Relaxed structures: Sn2Si3C2Ge3

In Sn2Si3C2Ge3, one C atom in 6 (next to 1 Si) was replaced by B or N. All runs used one cell of 30 atoms, in which the atoms and the lattice relaxed.

Sn2Si3C2Ge3 (P1), relaxed in PBE:
30
Lattice="-1.4854 3.7536 5.2009 1.485 7.5059 -5.2002 -8.3624 -1.8766 -5.1505" pbc="T T T"
Ge -5.647 5.629 -8.445
Si -5.651 3.753 -6.976
Si -5.651 7.506 -6.976
Sn -2.159 7.506 -6.019
C -4.363 3.753 -5.596
C -4.363 7.506 -5.596
Si 1.1 7.505 -5.083
Sn -4.781 1.876 -4.412
Sn -4.782 5.63 -4.411
C -0.654 7.506 -4.312
Si -0.815 5.629 -3.361
Ge -7.132 1.877 -3.244
Ge -7.132 5.63 -3.244
Ge -3.024 1.877 -2.49
Ge -3.024 5.63 -2.49
Ge -3.025 9.383 -2.49
Si -7.136 3.753 -1.776
Ge 0.339 1.876 -1.208
Ge 0.339 5.63 -1.208
Ge 0.338 9.383 -1.208
Sn -3.644 3.754 -0.818
Sn -3.645 7.507 -0.818
C -5.848 3.754 -0.395
Si -0.385 3.753 0.118
Si -0.385 7.506 0.118
Sn -6.267 1.877 0.789
C -2.139 3.754 0.888
C -2.139 7.507 0.889
Si -2.3 1.877 1.84
Si -2.3 5.63 1.84

B substituting for C (next to 1 Si) in Sn2Si3C2Ge3 (P1), 1 in 6, relaxed in PBE:
30
Lattice="-1.5051 3.6973 5.2723 1.5025 7.3953 -5.2733 -8.4123 -1.8463 -5.2054" pbc="T T T"
Ge -5.678 5.56 -8.565
Si -5.664 3.7 -7.066
Si -5.736 7.403 -7.098
Ge -8.051 3.702 -6.446
Sn -2.156 7.405 -6.013
C -4.384 3.678 -5.669
B -4.381 7.405 -5.655
Si 1.129 7.378 -5.14
Sn -4.822 1.85 -4.462
Sn -4.825 5.53 -4.463
C -0.616 7.392 -4.36
Si -0.806 5.551 -3.389
Ge -7.196 1.856 -3.31
Ge -7.169 5.528 -3.276
Ge -3.022 1.827 -2.548
Ge -3.048 5.519 -2.537
Ge -3.04 9.315 -2.548
Si -7.197 3.691 -1.779
Ge 0.346 1.835 -1.227
Ge 0.331 9.247 -1.248
Sn -3.693 3.684 -0.782
Sn -3.677 7.416 -0.818
C -5.906 3.713 -0.395
Si -0.392 3.703 0.104
Si -0.369 7.399 0.125
Sn -6.338 1.87 0.828
C -2.144 3.688 0.899
C -2.135 7.401 0.89
Si -2.321 1.831 1.888
Si -2.304 5.557 1.873

B substituting for C (next to 1 Si) in Sn2Si3C2Ge3 (P1), 1 in 6, relaxed in r2SCAN:
30
Lattice="-1.4892 3.6749 5.2192 1.4881 7.3512 -5.2204 -8.3446 -1.8362 -5.1582" pbc="T T T"
Ge -5.622 5.525 -8.487
Si -5.622 3.677 -7.006
Si -5.693 7.357 -7.04
Ge -7.986 3.68 -6.387
Sn -2.134 7.357 -5.976
C -4.348 3.656 -5.613
B -4.343 7.36 -5.603
Si 1.131 7.335 -5.09
Sn -4.779 1.837 -4.416
Sn -4.78 5.498 -4.415
C -0.612 7.348 -4.323
Ge -7.126 1.845 -3.283
Si -0.818 5.52 -3.341
Ge -7.099 5.494 -3.249
Ge -3.014 1.819 -2.515
Ge -3.036 5.488 -2.504
Ge -3.027 9.245 -2.514
Si -7.138 3.668 -1.772
Ge 0.344 1.827 -1.215
Ge 0.329 9.192 -1.237
Sn -3.66 3.661 -0.791
Sn -3.647 7.368 -0.822
C -5.852 3.691 -0.392
Si -0.376 3.683 0.104
Si -0.355 7.356 0.123
Sn -6.275 1.857 0.822
C -2.129 3.668 0.884
C -2.119 7.358 0.876
Si -2.318 1.817 1.881
Si -2.304 5.524 1.87

N substituting for C (next to 1 Si) in Sn2Si3C2Ge3 (P1), 1 in 6, relaxed in PBE:
30
Lattice="-1.473 3.8061 5.1503 1.4721 7.6076 -5.1473 -8.3611 -1.9028 -5.1199" pbc="T T T"
Ge -5.659 5.707 -8.345
Si -5.661 3.794 -6.922
Si -5.658 7.608 -6.881
Sn -2.131 7.602 -5.976
C -4.363 3.791 -5.557
N -4.409 7.607 -5.561
Si 1.09 7.618 -5.032
Sn -4.78 1.896 -4.378
Sn -4.784 5.66 -4.379
C -0.654 7.598 -4.249
Si -0.803 5.693 -3.352
Ge -7.123 1.892 -3.2
Ge -7.147 5.715 -3.233
Ge -3.032 1.909 -2.456
Ge -3.009 5.723 -2.481
Ge -3.022 9.488 -2.468
Si -7.128 3.812 -1.783
Ge 0.327 1.909 -1.195
Ge 0.327 5.698 -1.186
Ge 0.318 9.514 -1.179
Sn -3.628 3.818 -0.843
Sn -3.634 7.599 -0.829
C -5.832 3.819 -0.415
Si -0.382 3.8 0.125
Si -0.4 7.604 0.103
Sn -6.256 1.954 0.764
C -2.138 3.817 0.878
C -2.145 7.606 0.88
Si -2.283 1.927 1.796
Si -2.298 5.699 1.802

N substituting for C (next to 1 Si) in Sn2Si3C2Ge3 (P1), 1 in 6, relaxed in r2SCAN:
30
Lattice="-1.4557 3.779 5.0961 1.4548 7.5538 -5.0934 -8.2924 -1.8892 -5.0745" pbc="T T T"
Ge -5.601 5.666 -8.268
Si -5.619 3.768 -6.863
Si -5.61 7.555 -6.825
Sn -2.122 7.547 -5.927
C -4.329 3.768 -5.502
N -4.372 7.554 -5.508
Si 1.087 7.564 -4.978
Sn -4.735 1.884 -4.337
Sn -4.739 5.623 -4.338
C -0.659 7.541 -4.213
Si -0.819 5.651 -3.301
Ge -7.05 1.88 -3.177
Ge -7.07 5.676 -3.208
Ge -3.002 5.684 -2.452
Ge -3.025 1.891 -2.427
Ge -3.018 9.422 -2.441
Si -7.069 3.785 -1.78
Ge 0.326 1.894 -1.182
Ge 0.325 5.658 -1.174
Ge 0.321 9.446 -1.166
Sn -3.594 3.791 -0.849
Sn -3.599 7.546 -0.833
C -5.781 3.789 -0.415
Si -0.366 3.772 0.123
Si -0.383 7.55 0.104
Sn -6.194 1.937 0.749
C -2.12 3.789 0.863
C -2.126 7.553 0.867
Si -2.281 1.92 1.795
Si -2.294 5.657 1.799
